Relaxed structures: Hf2Pt2InSb

One point defect at a time was put into Hf2Pt2InSb: In vacancy; Li interstitial. The perfect cell has 24 atoms. Its lattice was held, and the atoms relaxed.

Hf2Pt2InSb (Fdd2), relaxed in r2SCAN:
{"group": "Fdd2", "cell": {"a": 8.969, "b": 8.969, "c": 12.727}, "sites": [["Hf", "8a", 0, 0, 0.005], ["Hf", "8a", 0, 0, 0.4951], ["In", "8a", 0, 0, 0.25], ["Pt", "16b", 0.0027, 0.2474, 0.875], ["Sb", "8a", 0, 0, 0.75]]}

Hf2Pt2InSb (Fdd2), relaxed in PBEsol:
{"group": "Fdd2", "cell": {"a": 8.92, "b": 8.92, "c": 12.653}, "sites": [["Hf", "8a", 0, 0, 0.2452], ["Hf", "8a", 0, 0, 0.7547], ["In", "8a", 0, 0, 0], ["Pt", "16b", 0.0028, 0.2472, 0.625], ["Sb", "8a", 0, 0, 0.5]]}

A neutral In vacancy in Hf2Pt2InSb (Fdd2), 24-atom cell, relaxed in r2SCAN:
23
Lattice="-3.1711 3.1711 -6.3636 3.1711 -3.1711 -6.3636 -6.3421 -6.3421 0" pbc="T T T"
Hf -6.329 -6.322 -9.599
Hf -3.191 -3.162 -9.491
Sb -3.171 0 -9.499
Pt -4.723 -4.816 -7.954
Pt -1.571 -1.567 -7.938
Hf -6.342 -3.171 -6.513
Sb -6.343 -6.327 -6.361
In -9.497 -3.175 -6.362
In -3.187 -3.167 -6.362
Hf 0 -3.171 -6.398
Sb -6.341 -0.015 -6.361
Hf -3.171 -6.342 -6.257
Hf -3.171 0 -6.301
Pt -7.895 -4.757 -4.787
Pt -1.549 -4.744 -4.77
Pt -4.79 -1.586 -4.787
Pt 1.549 -1.598 -4.77
Sb -6.342 -3.171 -3.232
Hf -3.185 -3.191 -3.236
In -3.171 0 -3.184
Hf -6.323 -6.351 -3.127
Pt -4.791 -4.698 -1.59
Pt -1.6 -1.604 -1.575

A neutral In vacancy in Hf2Pt2InSb (Fdd2), 24-atom cell, relaxed in PBEsol:
23
Lattice="-3.1537 3.1537 -6.3267 3.1537 -3.1537 -6.3267 -6.3074 -6.3074 0" pbc="T T T"
Hf -6.295 -6.29 -9.542
Hf -3.17 -3.145 -9.438
Sb -3.154 0 -9.444
Pt -4.698 -4.79 -7.91
Pt -1.562 -1.556 -7.892
Hf -6.307 -3.154 -6.471
Hf 0 -3.154 -6.355
Sb -6.308 -6.293 -6.324
In -9.447 -3.157 -6.325
In -3.168 -3.151 -6.325
Sb -6.307 -0.014 -6.324
Hf -3.154 0 -6.268
Hf -3.154 -6.307 -6.228
Pt -7.85 -4.731 -4.76
Pt -4.765 -1.577 -4.76
Pt -1.54 -4.721 -4.739
Pt 1.54 -1.586 -4.739
Sb -6.307 -3.154 -3.215
Hf -3.166 -3.171 -3.215
In -3.154 0 -3.166
Hf -6.291 -6.316 -3.111
Pt -4.763 -4.672 -1.584
Pt -1.592 -1.598 -1.565

A neutral Li interstitial in Hf2Pt2InSb (Fdd2), 24-atom cell, relaxed in r2SCAN:
25
Lattice="-3.1711 3.1711 -6.3636 3.1711 -3.1711 -6.3636 -6.3421 -6.3421 0" pbc="T T T"
Hf 0.002 -0.005 -9.602
In -6.344 -3.166 -9.531
Hf -3.224 -3.121 -9.531
Sb -3.181 -0.002 -9.533
Pt -4.727 -4.786 -7.965
Li -1.586 -4.758 -7.956
Pt -1.586 -1.572 -7.956
Sb -6.338 -6.34 -6.374
In -9.504 -3.174 -6.364
Hf -6.339 -3.172 -6.428
In -3.204 -3.135 -6.357
Hf 0.052 -3.121 -6.386
Hf -3.213 -6.385 -6.269
Sb -6.301 -0.041 -6.339
Hf -3.174 -0.005 -6.305
Pt -7.897 -4.771 -4.801
Pt -1.555 -4.763 -4.846
Pt -4.787 -1.602 -4.711
Pt 1.555 -1.588 -4.731
Hf -3.127 -3.217 -3.279
Sb -6.375 -3.205 -3.212
In -3.147 0.026 -3.2
Hf -0.004 0.001 -3.109
Pt -4.757 -4.69 -1.589
Pt -1.613 -1.614 -1.58

A neutral Li interstitial in Hf2Pt2InSb (Fdd2), 24-atom cell, relaxed in PBEsol:
25
Lattice="-3.1537 3.1537 -6.3267 3.1537 -3.1537 -6.3267 -6.3074 -6.3074 0" pbc="T T T"
In -6.309 -3.148 -9.476
Hf -3.206 -3.104 -9.476
Sb -3.164 -0.003 -9.477
Hf 0.003 -0.006 -9.544
Pt -4.701 -4.763 -7.919
Li -1.578 -4.73 -7.911
Pt -1.577 -1.562 -7.909
Hf -6.303 -3.154 -6.39
Sb -6.302 -6.307 -6.337
In -9.454 -3.155 -6.327
In -3.189 -3.116 -6.319
Hf 0.051 -3.105 -6.348
Sb -6.265 -0.042 -6.302
Hf -3.158 -0.006 -6.272
Hf -3.194 -6.349 -6.236
Pt -7.852 -4.746 -4.777
Pt -1.544 -4.736 -4.819
Pt -4.763 -1.593 -4.68
Pt 1.545 -1.579 -4.702
Hf -3.11 -3.199 -3.256
Sb -6.342 -3.19 -3.194
In -3.128 0.027 -3.182
Hf -0.005 0.001 -3.093
Pt -4.731 -4.662 -1.58
Pt -1.605 -1.607 -1.571
